Relaxed structures: Pd4Ag5

In Pd4Ag5, a fraction x of the Ag atoms was replaced by Cd. Every composition used one cell of 9 atoms with 5 of these sites, and the atoms and the lattice relaxed.

Pd4Ag5 (I4/mmm), relaxed in PBEsol (VASP):
{"group": "I4/mmm", "cell": {"a": 8.414, "c": 3.97}, "sites": [["Ag", "2a", 0, 0, 0], ["Ag", "8i", 0, 0.3307, 0], ["Pd", "8h", 0.1669, 0.1669, 0.5]]}

Pd4Cd2Ag3 (Immm), relaxed in PBEsol (VASP):
{"group": "Immm", "cell": {"a": 4.016, "b": 8.441, "c": 8.56}, "sites": [["Ag", "2a", 0, 0, 0], ["Ag", "4g", 0, 0.3295, 0], ["Cd", "4i", 0, 0, 0.3239], ["Pd", "8l", 0, 0.3327, 0.3346]]}

Pd4Cd3Ag2 (Immm), relaxed in PBEsol (VASP):
{"group": "Immm", "cell": {"a": 3.935, "b": 8.571, "c": 8.738}, "sites": [["Ag", "4g", 0, 0.3312, 0], ["Cd", "2a", 0, 0, 0], ["Cd", "4i", 0, 0, 0.3271], ["Pd", "8l", 0, 0.3329, 0.3339]]}

Pd4Cd4Ag (Imm2), relaxed in PBEsol (VASP):
{"group": "Imm2", "cell": {"a": 3.981, "b": 8.735, "c": 8.634}, "sites": [["Ag", "2a", 0, 0, 0.6671], ["Cd", "2a", 0, 0, 0.3238], ["Cd", "2a", 0, 0, 0.9928], ["Cd", "4d", 0, 0.3247, 0.0052], ["Pd", "4d", 0, 0.3332, 0.3346], ["Pd", "4d", 0, 0.3347, 0.6684]]}

Pd4Cd5 (I4/mmm), relaxed in PBEsol (VASP):
{"group": "I4/mmm", "cell": {"a": 8.755, "c": 3.997}, "sites": [["Cd", "2a", 0, 0, 0], ["Cd", "8i", 0, 0.3227, 0], ["Pd", "8h", 0.1667, 0.1667, 0.5]]}
